Computed properties of BiTaTe4 (Pmn21)

The starting structure is that of WTe2 (Pmn2_1), with W replaced by equal parts of Bi and Ta in one ordered arrangement.

The geometry is from PBEsol (GPAW, 500 eV cutoff) under symmetry constraints. Values from the machine-learned potential SevenNet-0 follow a separate relaxation.

Computing times, on virtual CPUs of a shared server
Method | k-points | One run
PBEsol (GPAW) | 7×4×2 | 4.4 min on 4 CPUs
SevenNet-0 | n/a | under 1 s on 1 CPU
One run is the wall time to compute the 12-atom cell from scratch, at fixed geometry with those k-points, plus any analysis of its bands, orbitals and charges, which differs between methods.

data_BiTaTe4
_symmetry_space_group_name_H-M 'Pmn21'
_symmetry_Int_Tables_number 31
_cell_length_a 3.842
_cell_length_b 7.47
_cell_length_c 12.847
_cell_angle_alpha 90
_cell_angle_beta 90
_cell_angle_gamma 90
loop_
_atom_site_label
_atom_site_fract_x
_atom_site_fract_y
_atom_site_fract_z
Te1 0 0.2401 0.3768
Te2 0 0.1846 0.8699
Te3 0 0.9293 0.6377
Te4 0 0.617 0.147
Ta1 0 0.8984 0.0163
Bi1 0 0.588 0.4976

Ta has 6 Te at 2.69 to 2.85 Å; Bi has 6 Te at 3.03 to 3.12 Å.

Property | Method and value
Formation energy (eV/atom) | PBEsol gives −0.165, SevenNet-0 gives −0.275
Volume per atom (Å³) | PBEsol gives 30.73, SevenNet-0 gives 36.26

It has no band gap in PBEsol.

At 0 K, SevenNet-0 finds a vibration that is very soft or unstable.